Relaxed structures: MnTe

Films of MnTe with (11-20) faces were cut to different thicknesses. Each has the bulk's composition, and bare surfaces. The in-plane lattice was held at the bulk's, and all atoms relaxed.

The (11-20) surface of MnTe (P63/mmc), 4.2 Å film, spin-polarized, not the ground state, relaxed in PBE (VASP):
8
Lattice="5.9116 0 0 0 7.3146 0 0 0 15.1087" pbc="T T F"
Te 4.434 1.829 6.078
Te 1.478 5.486 6.078
Mn 0 0 7.554
Mn 2.956 0 7.554
Mn 0 3.657 7.554
Mn 2.956 3.657 7.554
Te 1.478 1.829 9.03
Te 4.434 5.486 9.03

The (11-20) surface of MnTe (P63/mmc), 6.3 Å film, spin-polarized, not the ground state, relaxed in PBE (VASP):
12
Lattice="5.9116 0 0 0 7.3146 0 0 0 17.2175" pbc="T T F"
Te 4.434 1.437 6.351
Te 1.478 5.877 6.351
Mn 0 3.657 6.767
Mn 2.956 3.657 6.767
Mn 0 0 8.609
Mn 2.956 0 8.609
Te 1.478 2.34 8.609
Te 4.434 4.974 8.609
Mn 0 3.657 10.451
Mn 2.956 3.657 10.451
Te 4.434 1.437 10.866
Te 1.478 5.877 10.866

The (11-20) surface of MnTe (P63/mmc), 8.4 Å film, spin-polarized, not the ground state, relaxed in PBE (VASP):
16
Lattice="5.9116 0 0 0 7.3146 0 0 0 19.3262" pbc="T T F"
Te 4.434 1.468 6.177
Te 1.478 5.846 6.177
Mn 0 3.657 6.924
Mn 2.956 3.657 6.924
Mn 0 0 8.163
Mn 2.956 0 8.163
Te 1.478 2.345 8.819
Te 4.434 4.97 8.819
Te 4.434 1.312 10.507
Te 1.478 6.002 10.507
Mn 0 3.657 11.163
Mn 2.956 3.657 11.163
Mn 0 0 12.403
Mn 2.956 0 12.403
Te 1.478 2.189 13.149
Te 4.434 5.126 13.149
